Relaxed structures: VMoMnGe

Superlattices of VMoMnGe and TaMoMnGe were built with (001) interfaces. Each has n planes of V and then n of Ta, and n was varied. Each stands free: its atoms and lattice relaxed, so the two kinds of layer share one in-plane lattice. The two pure crystals are given unstrained, in the same structure.

VMoMnGe (F-43m), spin-polarized, not the ground state, relaxed in PBEsol (VASP):
{"group": "F-43m", "cell": {"a": 5.936}, "sites": [["Ge", "4b", 0, 0, 0.5], ["Mn", "4c", 0.25, 0.25, 0.25], ["Mo", "4d", 0.25, 0.25, 0.75], ["V", "4a", 0, 0, 0]]}

TaVMo2Mn2Ge2 (P-4m2), 2 + 2 superlattice, spin-polarized, relaxed in PBEsol (VASP):
{"group": "P-4m2", "cell": {"a": 4.279, "c": 12.062}, "sites": [["Ge", "2g", 0, 0.5, 0.3798], ["Ge", "2g", 0, 0.5, 0.8702], ["Mn", "1a", 0, 0, 0], ["Mn", "1d", 0, 0, 0.5], ["Mn", "2f", 0.5, 0.5, 0.257], ["Mo", "1b", 0.5, 0.5, 0], ["Mo", "1c", 0.5, 0.5, 0.5], ["Mo", "2e", 0, 0, 0.2594], ["Ta", "2g", 0, 0.5, 0.1289], ["V", "2g", 0, 0.5, 0.6209]]}
